Relaxed structures: FeGaAl

In FeGaAl, every Ga atom was replaced by Ge or Sn. Each began in the structure of FeGaAl, and the atoms and the lattice relaxed within its symmetry.

FeGaAl (I4mm), relaxed in PBEsol (GPAW) (doubtful):
{"group": "I4mm", "cell": {"a": 3.025, "c": 8.325}, "sites": [["Al", "2a", 0, 0, 0.3464], ["Fe", "2a", 0, 0, 0.0005], ["Ga", "2a", 0, 0, 0.6584]]}

FeGaAl (I4mm), relaxed in LDA (VASP):
{"group": "I4mm", "cell": {"a": 2.987, "c": 8.177}, "sites": [["Al", "2a", 0, 0, 0.3455], ["Fe", "2a", 0, 0, 0.0012], ["Ga", "2a", 0, 0, 0.6586]]}

FeGeAl (I4mm), spin-polarized, relaxed in PBEsol (GPAW):
{"group": "I4mm", "cell": {"a": 3.146, "c": 7.866}, "sites": [["Al", "2a", 0, 0, 0.3403], ["Fe", "2a", 0, 0, 0.0061], ["Ge", "2a", 0, 0, 0.6589]]}

FeGeAl (I4mm), spin-polarized, relaxed in LDA (VASP):
{"group": "I4mm", "cell": {"a": 3.104, "c": 7.783}, "sites": [["Al", "2a", 0, 0, 0.3405], ["Fe", "2a", 0, 0, 0.0065], ["Ge", "2a", 0, 0, 0.6584]]}

FeSnAl (I4mm), held on the lattice of FeGaAl, spin-polarized, relaxed in PBEsol (GPAW) (doubtful):
{"group": "I4mm", "cell": {"a": 3.025, "c": 8.323}, "sites": [["Al", "2a", 0, 0, 0.3549], ["Fe", "2a", 0, 0, 0.9892], ["Sn", "2a", 0, 0, 0.6612]]}

FeSnAl (I4mm), held on the lattice of FeGaAl, spin-polarized, relaxed in LDA (VASP):
{"group": "I4mm", "cell": {"a": 2.988, "c": 8.175}, "sites": [["Al", "2a", 0, 0, 0.355], ["Fe", "2a", 0, 0, 0.9889], ["Sn", "2a", 0, 0, 0.6614]]}

FeSnAl (I4mm), held on the lattice of FeGaAl, spin-polarized, relaxed in r2SCAN (VASP):
{"group": "I4mm", "cell": {"a": 3.012, "c": 8.265}, "sites": [["Al", "2a", 0, 0, 0.3548], ["Fe", "2a", 0, 0, 0.9888], ["Sn", "2a", 0, 0, 0.6617]]}
